Relaxed structures: Nb4WC2N3

The amount of Si in Nb4WC2N3 was varied, by putting it in place of one C atom (site 2 of 2) in cells of 40 and 20 atoms. In each cell the atoms and the lattice relaxed.

Nb4WC2N3 (P3m1), relaxed in r2SCAN+SOC:
{"group": "P3m1", "cell": {"a": 2.968, "c": 14.38}, "sites": [["C", "1c", "2/3", "1/3", 0.2025], ["C", "1c", "2/3", "1/3", 0.9966], ["N", "1c", "2/3", "1/3", 0.4056], ["N", "1c", "2/3", "1/3", 0.605], ["N", "1c", "2/3", "1/3", 0.7897], ["Nb", "1a", 0, 0, 0.1004], ["Nb", "1a", 0, 0, 0.2993], ["Nb", "1a", 0, 0, 0.5007], ["Nb", "1a", 0, 0, 0.901], ["W", "1a", 0, 0, 0.6992]]}

Nb4WC2N3 (P3m1), relaxed in HISS:
{"group": "P3m1", "cell": {"a": 2.943, "c": 14.256}, "sites": [["C", "1c", "2/3", "1/3", 0.2019], ["C", "1c", "2/3", "1/3", 0.997], ["N", "1c", "2/3", "1/3", 0.4056], ["N", "1c", "2/3", "1/3", 0.6055], ["N", "1c", "2/3", "1/3", 0.7893], ["Nb", "1a", 0, 0, 0.1008], ["Nb", "1a", 0, 0, 0.2987], ["Nb", "1a", 0, 0, 0.5002], ["Nb", "1a", 0, 0, 0.9017], ["W", "1a", 0, 0, 0.6992]]}

Si substituting for C (site 2 of 2) in Nb4WC2N3 (P3m1), 12.5% Si, relaxed in r2SCAN:
{"group": "P3m1", "cell": {"a": 5.976, "c": 14.537}, "sites": [["C", "1a", 0, 0, 0.9927], ["C", "3d", 0.5002, 0.0005, 0.2028], ["C", "3d", 0.5005, 0.0009, 0.9923], ["N", "1a", 0, 0, 0.4105], ["N", "1a", 0, 0, 0.6063], ["N", "1a", 0, 0, 0.7886], ["N", "3d", 0.5002, 0.0005, 0.7888], ["N", "3d", 0.5003, 0.0005, 0.6062], ["N", "3d", 0.5012, 0.0024, 0.4096], ["Nb", "1c", "2/3", "1/3", 0.1014], ["Nb", "1c", "2/3", "1/3", 0.2995], ["Nb", "1c", "2/3", "1/3", 0.5027], ["Nb", "1c", "2/3", "1/3", 0.8997], ["Nb", "3d", 0.166, 0.3321, 0.5036], ["Nb", "3d", 0.1662, 0.3325, 0.898], ["Nb", "3d", 0.1748, 0.3497, 0.3058], ["Nb", "3d", 0.1751, 0.3501, 0.0932], ["Si", "1a", 0, 0, 0.2008], ["W", "1c", "2/3", "1/3", 0.6994], ["W", "3d", 0.1668, 0.3336, 0.6993]]}

Si substituting for C (site 2 of 2) in Nb4WC2N3 (P3m1), 12.5% Si, relaxed in PBEsol:
{"group": "P3m1", "cell": {"a": 5.936, "c": 14.447}, "sites": [["C", "1a", 0, 0, 0.9931], ["C", "3d", 0.5001, 0.0002, 0.2027], ["C", "3d", 0.5007, 0.0014, 0.9922], ["N", "1a", 0, 0, 0.4096], ["N", "1a", 0, 0, 0.6056], ["N", "1a", 0, 0, 0.7896], ["N", "3d", 0.5002, 0.0004, 0.7899], ["N", "3d", 0.5002, 0.0004, 0.6055], ["N", "3d", 0.5013, 0.0027, 0.4094], ["Nb", "1c", "2/3", "1/3", 0.101], ["Nb", "1c", "2/3", "1/3", 0.3001], ["Nb", "1c", "2/3", "1/3", 0.503], ["Nb", "1c", "2/3", "1/3", 0.8987], ["Nb", "3d", 0.1661, 0.3322, 0.5037], ["Nb", "3d", 0.1663, 0.3325, 0.8972], ["Nb", "3d", 0.1749, 0.3497, 0.3067], ["Nb", "3d", 0.1749, 0.3498, 0.0929], ["Si", "1a", 0, 0, 0.2008], ["W", "1c", "2/3", "1/3", 0.6994], ["W", "3d", 0.1668, 0.3336, 0.6994]]}

Si substituting for C (site 2 of 2) in Nb4WC2N3 (P3m1), 12.5% Si, relaxed in r2SCAN+SOC:
{"group": "P3m1", "cell": {"a": 5.977, "c": 14.53}, "sites": [["C", "1a", 0, 0, 0.9927], ["C", "3d", 0.5002, 0.0004, 0.2028], ["C", "3d", 0.5005, 0.0011, 0.9923], ["N", "1a", 0, 0, 0.4104], ["N", "1a", 0, 0, 0.6064], ["N", "1a", 0, 0, 0.7886], ["N", "3d", 0.5002, 0.0005, 0.7889], ["N", "3d", 0.5003, 0.0005, 0.6062], ["N", "3d", 0.5012, 0.0023, 0.4096], ["Nb", "1c", "2/3", "1/3", 0.1014], ["Nb", "1c", "2/3", "1/3", 0.2995], ["Nb", "1c", "2/3", "1/3", 0.5027], ["Nb", "1c", "2/3", "1/3", 0.8997], ["Nb", "3d", 0.166, 0.3321, 0.5036], ["Nb", "3d", 0.1662, 0.3324, 0.8979], ["Nb", "3d", 0.1749, 0.3497, 0.3058], ["Nb", "3d", 0.1751, 0.3501, 0.0933], ["Si", "1a", 0, 0, 0.2008], ["W", "1c", "2/3", "1/3", 0.6994], ["W", "3d", 0.1668, 0.3337, 0.6993]]}

Si substituting for C (site 2 of 2) in Nb4WC2N3 (P3m1), 12.5% Si, relaxed in HISS:
{"group": "P3m1", "cell": {"a": 5.929, "c": 14.406}, "sites": [["C", "1a", 0, 0, 0.9931], ["C", "3d", 0.5001, 0.0002, 0.9927], ["C", "3d", 0.5001, 0.0002, 0.2021], ["N", "1a", 0, 0, 0.4105], ["N", "1a", 0, 0, 0.607], ["N", "1a", 0, 0, 0.788], ["N", "3d", 0.5002, 0.0004, 0.7883], ["N", "3d", 0.5003, 0.0006, 0.6069], ["N", "3d", 0.5012, 0.0024, 0.4096], ["Nb", "1c", "2/3", "1/3", 0.1019], ["Nb", "1c", "2/3", "1/3", 0.2991], ["Nb", "1c", "2/3", "1/3", 0.5022], ["Nb", "1c", "2/3", "1/3", 0.9007], ["Nb", "3d", 0.166, 0.3321, 0.5031], ["Nb", "3d", 0.1662, 0.3325, 0.8986], ["Nb", "3d", 0.1747, 0.3494, 0.3051], ["Nb", "3d", 0.1754, 0.3509, 0.0936], ["Si", "1a", 0, 0, 0.2008], ["W", "1c", "2/3", "1/3", 0.6994], ["W", "3d", 0.1669, 0.3337, 0.6992]]}

Si substituting for C (site 2 of 2) in Nb4WC2N3 (P3m1), 12.5% Si, relaxed in HSE06:
{"group": "P3m1", "cell": {"a": 5.94, "c": 14.453}, "sites": [["C", "1a", 0, 0, 0.9931], ["C", "3d", 0.5001, 0.0003, 0.9926], ["C", "3d", 0.5002, 0.0004, 0.2023], ["N", "1a", 0, 0, 0.4102], ["N", "1a", 0, 0, 0.6061], ["N", "1a", 0, 0, 0.7888], ["N", "3d", 0.5002, 0.0004, 0.789], ["N", "3d", 0.5003, 0.0005, 0.606], ["N", "3d", 0.5012, 0.0024, 0.4095], ["Nb", "1c", "2/3", "1/3", 0.1017], ["Nb", "1c", "2/3", "1/3", 0.2995], ["Nb", "1c", "2/3", "1/3", 0.5025], ["Nb", "1c", "2/3", "1/3", 0.9001], ["Nb", "3d", 0.1661, 0.3321, 0.5033], ["Nb", "3d", 0.1663, 0.3325, 0.8981], ["Nb", "3d", 0.1748, 0.3496, 0.3058], ["Nb", "3d", 0.1752, 0.3504, 0.0933], ["Si", "1a", 0, 0, 0.2009], ["W", "1c", "2/3", "1/3", 0.6994], ["W", "3d", 0.1668, 0.3337, 0.6993]]}

Si substituting for C (site 2 of 2) in Nb4WC2N3 (P3m1), 25% Si, relaxed in r2SCAN:
20
Lattice="1.4809 -2.565 0 -2.9618 0 0 0 0 -30.0647" pbc="T T T"
C 0 -1.71 -29.537
Nb 0 0 -28.117
N 0 -1.71 -26.542
W 0 0 -25.223
N 0 -1.71 -23.87
Nb 0 0 -22.366
N 0 -1.71 -21.002
Nb 0 0 -19.468
C 0 -1.71 -18.074
Nb 0 0 -16.606
C 0 -1.71 -15.111
Nb 0 0 -13.735
N 0 -1.71 -12.133
W 0 0 -10.831
N 0 -1.71 -9.463
Nb 0 0 -7.977
N 0 -1.71 -6.579
Nb 0 0 -5.094
Si 0 -1.71 -3.036
Nb 0 0 -0.915

Si substituting for C (site 2 of 2) in Nb4WC2N3 (P3m1), 25% Si, relaxed in PBEsol:
20
Lattice="1.4719 -2.5495 0 -2.9439 0 0 0 0 -29.8622" pbc="T T T"
C 0 -1.7 -29.336
Nb 0 0 -27.917
N 0 -1.7 -26.381
W 0 0 -25.055
N 0 -1.7 -23.698
Nb 0 0 -22.219
N 0 -1.7 -20.854
Nb 0 0 -19.347
C 0 -1.7 -17.954
Nb 0 0 -16.493
C 0 -1.7 -15.011
Nb 0 0 -13.634
N 0 -1.7 -12.069
W 0 0 -10.76
N 0 -1.7 -9.391
Nb 0 0 -7.925
N 0 -1.7 -6.529
Nb 0 0 -5.065
Si 0 -1.7 -3.011
Nb 0 0 -0.904

Si substituting for C (site 2 of 2) in Nb4WC2N3 (P3m1), 25% Si, relaxed in r2SCAN+SOC:
20
Lattice="1.4809 -2.565 0 -2.9618 0 0 0 0 -30.0595" pbc="T T T"
C 0 -1.71 -29.531
Nb 0 0 -28.111
N 0 -1.71 -26.54
W 0 0 -25.219
N 0 -1.71 -23.864
Nb 0 0 -22.363
N 0 -1.71 -20.998
Nb 0 0 -19.465
C 0 -1.71 -18.071
Nb 0 0 -16.603
C 0 -1.71 -15.109
Nb 0 0 -13.733
N 0 -1.71 -12.132
W 0 0 -10.83
N 0 -1.71 -9.461
Nb 0 0 -7.977
N 0 -1.71 -6.577
Nb 0 0 -5.093
Si 0 -1.71 -3.035
Nb 0 0 -0.914

Si substituting for C (site 2 of 2) in Nb4WC2N3 (P3m1), 25% Si, relaxed in HISS:
20
Lattice="1.4681 -2.5427 0 -2.9361 0 0 0 0 -29.833" pbc="T T T"
C 0 -1.695 -29.301
Nb 0 0 -27.892
N 0 -1.695 -26.325
W 0 0 -25.018
N 0 -1.695 -23.676
Nb 0 0 -22.181
N 0 -1.695 -20.833
Nb 0 0 -19.307
C 0 -1.695 -17.926
Nb 0 0 -16.484
C 0 -1.695 -15.005
Nb 0 0 -13.643
N 0 -1.695 -12.047
W 0 0 -10.759
N 0 -1.695 -9.404
Nb 0 0 -7.927
N 0 -1.695 -6.544
Nb 0 0 -5.067
Si 0 -1.695 -3.016
Nb 0 0 -0.892

Si substituting for C (site 2 of 2) in Nb4WC2N3 (P3m1), 25% Si, relaxed in HSE06:
20
Lattice="1.4722 -2.5499 0 -2.9443 0 0 0 0 -29.9092" pbc="T T T"
C 0 -1.7 -29.377
Nb 0 0 -27.96
N 0 -1.7 -26.4
W 0 0 -25.083
N 0 -1.7 -23.733
Nb 0 0 -22.242
N 0 -1.7 -20.886
Nb 0 0 -19.362
C 0 -1.7 -17.975
Nb 0 0 -16.524
C 0 -1.7 -15.041
Nb 0 0 -13.671
N 0 -1.7 -12.082
W 0 0 -10.784
N 0 -1.7 -9.42
Nb 0 0 -7.946
N 0 -1.7 -6.557
Nb 0 0 -5.082
Si 0 -1.7 -3.024
Nb 0 0 -0.898
